Relaxed structures: Bi2Te3

Sheets with different numbers of (0001) layers were taken from layered Bi2Te3, stacked as in the bulk. Each sheet stands free in vacuum, and its atoms and in-plane lattice relaxed.

A sheet of Bi2Te3 (R-3m), 1 layer, relaxed in r2SCAN+D3(BJ) (VASP):
5
Lattice="4.3736 0 0 -2.1868 3.7876 0 0 0 20.507" pbc="T T F"
Te 2.187 1.263 6.479
Bi 0 2.525 8.198
Te 0 0 10.254
Bi 2.187 1.263 12.309
Te 0 2.525 14.028

A sheet of Bi2Te3 (R-3m), 1 layer, relaxed in r2SCAN+D4 (VASP):
5
Lattice="4.3816 0 0 -2.1908 3.7945 0 0 0 20.507" pbc="T T F"
Te 2.191 1.265 6.481
Bi 0 2.53 8.197
Te 0 0 10.254
Bi 2.191 1.265 12.31
Te 0 2.53 14.026

A sheet of Bi2Te3 (R-3m), 2 layers, relaxed in r2SCAN+D3(BJ) (VASP):
10
Lattice="4.3829 0 0 -2.1915 3.7957 0 0 0 30.5477" pbc="T T F"
Te 2.191 1.265 6.264
Bi 0 2.53 7.977
Te 0 0 10.029
Bi 2.191 1.265 12.073
Te 0 2.53 13.794
Te 0 0 16.754
Bi 2.191 1.265 18.475
Te 0 2.53 20.519
Bi 0 0 22.571
Te 2.191 1.265 24.284

A sheet of Bi2Te3 (R-3m), 2 layers, relaxed in r2SCAN+D4 (VASP):
10
Lattice="4.3906 0 0 -2.1953 3.8024 0 0 0 30.5477" pbc="T T F"
Te 2.195 1.267 6.226
Bi 0 2.535 7.936
Te 0 0 9.991
Bi 2.195 1.267 12.038
Te 0 2.535 13.757
Te 0 0 16.79
Bi 2.195 1.267 18.51
Te 0 2.535 20.557
Bi 0 0 22.611
Te 2.195 1.267 24.321
